Relaxed structures: In4Ga2As5Sb

One point defect at a time was put into In4Ga2As5Sb: Ga vacancy (site 2 of 2); As vacancy (site 1 of 5); In vacancy (site 1 of 4). The perfect cell has 24 atoms. Its lattice was held, and the atoms relaxed.

In4Ga2As5Sb (P1), relaxed in r2SCAN (VASP):
24
Lattice="0 8.5233 0 2.465 4.2616 -6.9926 -11.1062 2.1308 -0.0048" pbc="T T T"
In -6.197 6.395 -6.156
In -6.197 10.657 -6.156
As -1.69 8.52 -5.952
As -1.69 12.781 -5.952
In 0.796 4.262 -4.969
In 0.796 8.524 -4.969
As -5.823 8.526 -4.68
As -5.823 12.787 -4.68
In -3.325 4.265 -3.906
In -3.325 8.527 -3.906
As 1.189 2.131 -3.412
As 1.189 6.393 -3.412
In -7.389 4.265 -2.574
In -7.389 8.527 -2.574
Sb -2.829 2.133 -2.213
Sb -2.829 6.395 -2.213
Ga -0.315 2.125 -1.429
Ga -0.315 6.386 -1.429
As -6.878 2.134 -1.104
As -6.878 6.395 -1.104
Ga -4.566 2.127 -0.236
Ga -4.566 6.388 -0.236
As -0.01 4.256 -0.102
As -0.01 8.518 -0.102

In4Ga2As5Sb (P1), relaxed in PBEsol (VASP):
24
Lattice="0 8.5031 0 2.4594 4.2515 -6.967 -11.0732 2.1258 -0.0021" pbc="T T T"
In -6.178 6.377 -6.131
In -6.178 10.628 -6.131
As -1.682 8.501 -5.931
As -1.682 12.753 -5.931
In 0.795 4.252 -4.951
In 0.795 8.504 -4.951
As -5.803 8.502 -4.659
As -5.803 12.754 -4.659
In -3.312 4.254 -3.889
In -3.312 8.505 -3.889
As 1.186 2.126 -3.402
As 1.186 6.377 -3.402
In -7.37 4.253 -2.563
In -7.37 8.505 -2.563
Sb -2.819 2.127 -2.204
Sb -2.819 6.379 -2.204
Ga -0.312 2.125 -1.422
Ga -0.312 6.376 -1.422
As -6.859 2.127 -1.1
As -6.859 6.378 -1.1
Ga -4.552 2.125 -0.233
Ga -4.552 6.376 -0.233
As -0.012 4.25 -0.101
As -0.012 8.501 -0.101

In4Ga2As5Sb (P1), relaxed in LDA (SIESTA):
24
Lattice="0 8.4527 0 2.4448 4.2263 -6.9226 -11.0047 2.1132 -0.0011" pbc="T T T"
In -6.138 6.338 -6.09
In -6.138 10.565 -6.09
As -1.669 8.452 -5.888
As -1.669 12.678 -5.888
In 0.793 4.228 -4.92
In 0.793 8.454 -4.92
As -5.765 8.451 -4.629
As -5.765 12.678 -4.629
In -3.289 4.228 -3.86
In -3.289 8.454 -3.86
As 1.179 2.114 -3.383
As 1.179 6.341 -3.383
In -7.325 4.227 -2.548
In -7.325 8.454 -2.548
Sb -2.804 2.114 -2.192
Sb -2.804 6.34 -2.192
Ga -0.315 2.112 -1.413
Ga -0.315 6.338 -1.413
As -6.82 2.113 -1.094
As -6.82 6.34 -1.094
Ga -4.522 2.113 -0.232
Ga -4.522 6.34 -0.232
As -0.011 4.224 -0.099
As -0.011 8.45 -0.099

A neutral Ga vacancy (site 2 of 2) in In4Ga2As5Sb (P1), 24-atom cell, relaxed in r2SCAN (VASP):
23
Lattice="0 8.5233 0 2.465 4.2616 -6.9926 -11.1062 2.1308 -0.0048" pbc="T T T"
In -6.186 6.384 -6.253
In -6.048 10.669 -6.1
As -1.728 8.44 -5.964
As -1.741 12.865 -5.977
In 0.773 4.217 -5.102
In 0.791 8.552 -5.095
As -5.667 4.331 -4.706
As -5.675 8.466 -4.736
In -3.194 4.85 -3.694
In -3.207 7.991 -3.694
As 1.253 6.379 -3.589
As 1.223 10.653 -3.52
In -7.349 4.228 -2.706
In -7.311 8.558 -2.703
Sb -2.841 10.685 -2.516
Ga -0.362 2.14 -1.601
Ga 0.144 6.359 -1.413
As -6.826 2.135 -1.189
As -6.889 6.388 -1.213
Sb -4.287 6.377 -0.639
Ga -4.429 2.134 -0.405
As -11.029 6.35 -0.176
As -0.03 8.529 -0.244

A neutral Ga vacancy (site 2 of 2) in In4Ga2As5Sb (P1), 24-atom cell, relaxed in PBEsol (VASP):
23
Lattice="0 8.5031 0 2.4594 4.2515 -6.967 -11.0732 2.1258 -0.0021" pbc="T T T"
In -6.172 6.355 -6.229
In -6.012 10.647 -6.073
As -1.733 8.422 -5.937
As -1.745 12.83 -5.95
In 0.769 4.204 -5.092
In 0.787 8.532 -5.083
As -5.613 4.323 -4.676
As -5.649 8.438 -4.717
In -3.198 7.991 -3.654
In -3.157 4.859 -3.639
As 1.244 6.361 -3.59
As 1.222 10.627 -3.511
In -7.323 4.212 -2.705
In -7.301 8.538 -2.697
Sb -2.831 10.669 -2.501
Ga -0.355 2.136 -1.586
Ga 0.093 6.336 -1.431
As -6.809 2.127 -1.184
As -6.868 6.373 -1.221
Sb -4.264 6.365 -0.654
Ga -4.421 2.126 -0.397
As -10.987 6.331 -0.165
As -0.035 8.506 -0.246

A neutral Ga vacancy (site 2 of 2) in In4Ga2As5Sb (P1), 24-atom cell, relaxed in LDA (SIESTA):
23
Lattice="0 8.4527 0 2.4448 4.2263 -6.9226 -11.0047 2.1132 -0.0011" pbc="T T T"
In -6.133 6.313 -6.197
In -5.954 10.586 -6.048
As -1.721 4.33 -5.888
As -1.709 8.373 -5.885
In 0.785 4.194 -5.057
In 0.801 8.47 -5.047
As -5.623 8.389 -4.693
As -5.564 4.298 -4.648
In -3.123 4.833 -3.592
As 1.23 6.323 -3.551
In -3.189 7.924 -3.625
As 1.214 10.566 -3.49
In -7.276 4.194 -2.694
In -7.261 8.489 -2.675
Sb -2.816 10.593 -2.492
Ga -0.359 2.115 -1.566
Ga -0.075 6.277 -1.475
As -6.765 2.12 -1.18
As -6.795 6.337 -1.223
Sb -4.186 6.345 -0.636
Ga -4.389 2.125 -0.393
As -10.911 6.289 -0.161
As -0.036 8.439 -0.25

A neutral As vacancy (site 1 of 5) in In4Ga2As5Sb (P1), 24-atom cell, relaxed in r2SCAN (VASP):
23
Lattice="0 8.5233 0 2.465 4.2616 -6.9926 -11.1062 2.1308 -0.0048" pbc="T T T"
In -6.942 6.075 -6.34
In -6.083 10.522 -6.066
As -1.689 8.524 -5.96
As -1.564 12.808 -5.92
In 1.092 4.314 -5.086
In 0.77 8.5 -4.919
As -5.887 8.226 -4.812
As -5.864 12.758 -4.671
In -3.383 8.417 -3.959
In -3.3 4.401 -3.926
As -9.873 4.288 -3.412
As -9.839 8.517 -3.397
In -7.295 8.557 -2.617
In -7.328 4.186 -2.476
Sb -2.98 2.143 -2.274
Sb -2.626 6.467 -2.087
Ga -0.44 2.63 -1.715
Ga -0.007 6.515 -1.258
As -6.84 6.401 -1.099
As -7.058 2.062 -0.944
Ga -4.665 2.11 -0.187
Ga -4.529 6.431 -0.234
As -11.048 6.434 -0.019

A neutral As vacancy (site 1 of 5) in In4Ga2As5Sb (P1), 24-atom cell, relaxed in PBEsol (VASP):
23
Lattice="0 8.5031 0 2.4594 4.2515 -6.967 -11.0732 2.1258 -0.0021" pbc="T T T"
In -6.968 6.049 -6.317
In -6.054 10.49 -6.034
As -1.676 8.502 -5.942
As -1.537 12.78 -5.906
In 1.105 4.3 -5.073
In 0.778 8.477 -4.899
As -5.871 8.18 -4.804
As -5.845 12.735 -4.654
In -3.279 4.404 -3.921
In -3.371 8.384 -3.948
As -9.834 4.279 -3.403
As -9.806 8.492 -3.38
In -7.267 8.551 -2.61
In -7.301 4.173 -2.456
Sb -2.992 2.142 -2.279
Sb -2.607 6.45 -2.066
Ga -0.447 2.626 -1.711
Ga -0.001 6.513 -1.239
As -6.822 6.395 -1.098
As -7.061 2.058 -0.914
Ga -4.66 2.107 -0.187
Ga -4.518 6.416 -0.228
As -11.009 6.426 -0.009

A neutral As vacancy (site 1 of 5) in In4Ga2As5Sb (P1), 24-atom cell, relaxed in LDA (SIESTA):
23
Lattice="0 8.4527 0 2.4448 4.2263 -6.9226 -11.0047 2.1132 -0.0011" pbc="T T T"
In -6.931 6.032 -6.28
In -6.021 10.434 -5.991
As -1.66 8.453 -5.897
As -1.522 12.702 -5.866
In 1.109 4.275 -5.058
In 0.784 8.424 -4.867
As -5.836 8.136 -4.77
As -5.809 12.673 -4.628
In -3.257 4.376 -3.894
In -3.349 8.335 -3.919
As -9.771 4.255 -3.39
As -9.748 8.434 -3.359
In -7.228 8.495 -2.589
In -7.261 4.147 -2.445
Sb -2.976 2.127 -2.267
Sb -2.591 6.409 -2.058
Ga -0.439 2.574 -1.68
Ga -0.004 6.493 -1.223
As -6.786 6.354 -1.09
As -7.023 2.046 -0.907
Ga -4.628 2.096 -0.185
Ga -4.487 6.375 -0.231
As -10.941 6.389 -0.008

A neutral In vacancy (site 1 of 4) in In4Ga2As5Sb (P1), 24-atom cell, relaxed in r2SCAN (VASP):
23
Lattice="0 8.5233 0 2.465 4.2616 -6.9926 -11.1062 2.1308 -0.0048" pbc="T T T"
In -6.282 6.396 -6.187
In -6.213 10.653 -6.157
As -1.666 8.522 -5.963
As -1.399 12.787 -5.921
In 0.815 8.522 -4.877
As -5.843 8.513 -4.658
As -5.825 12.798 -4.673
In -3.265 4.266 -4.088
In -3.332 8.519 -3.93
As 1.163 2.288 -3.474
As 1.148 6.229 -3.474
In -7.456 4.266 -2.575
In -7.488 8.526 -2.569
Sb -2.819 2.177 -2.196
Sb -2.818 6.344 -2.19
Ga -0.242 2.104 -1.436
Ga -0.251 6.415 -1.435
As -6.892 2.132 -1.097
As -6.878 6.396 -1.1
Ga -4.587 2.06 -0.177
Ga -4.583 6.466 -0.174
As -0.042 4.259 -0.087
As -0.114 8.521 -0.058

A neutral In vacancy (site 1 of 4) in In4Ga2As5Sb (P1), 24-atom cell, relaxed in PBEsol (VASP):
23
Lattice="0 8.5031 0 2.4594 4.2515 -6.967 -11.0732 2.1258 -0.0021" pbc="T T T"
In -6.292 6.382 -6.178
In -6.2 10.628 -6.136
As -1.323 4.26 -5.871
As -1.645 8.502 -5.937
In 0.832 8.5 -4.838
As -5.806 12.773 -4.656
As -5.825 8.487 -4.642
In -3.248 4.256 -4.081
In -3.317 8.497 -3.904
As 1.149 2.338 -3.505
As 1.124 6.151 -3.511
In -7.452 4.259 -2.566
In -7.493 8.502 -2.572
Sb -2.8 2.18 -2.178
Sb -2.794 6.319 -2.171
Ga -0.212 2.075 -1.437
Ga -0.215 6.424 -1.432
As -6.884 2.122 -1.099
As -6.85 6.386 -1.096
Ga -4.578 2.046 -0.16
Ga -4.562 6.465 -0.151
As -0.053 4.248 -0.099
As -0.181 8.501 -0.001

A neutral In vacancy (site 1 of 4) in In4Ga2As5Sb (P1), 24-atom cell, relaxed in LDA (SIESTA):
23
Lattice="0 8.4527 0 2.4448 4.2263 -6.9226 -11.0047 2.1132 -0.0011" pbc="T T T"
As 2.255 12.677 -6.91
In -6.254 6.343 -6.13
In -6.162 10.565 -6.098
As -1.633 8.452 -5.895
As -1.285 4.237 -5.816
In 0.828 8.45 -4.807
As -5.79 8.44 -4.611
As -5.765 12.695 -4.625
In -3.219 4.231 -4.049
In -3.298 8.448 -3.874
As 1.14 2.344 -3.501
As 1.109 6.095 -3.508
In -7.406 4.235 -2.552
In -7.453 8.446 -2.559
Sb -2.786 2.166 -2.167
Sb -2.781 6.285 -2.161
Ga -0.217 2.064 -1.432
Ga -0.222 6.385 -1.428
As -6.848 2.105 -1.091
As -6.806 6.349 -1.088
Ga -4.545 2.03 -0.156
As -0.055 4.224 -0.097
Ga -4.524 6.43 -0.146
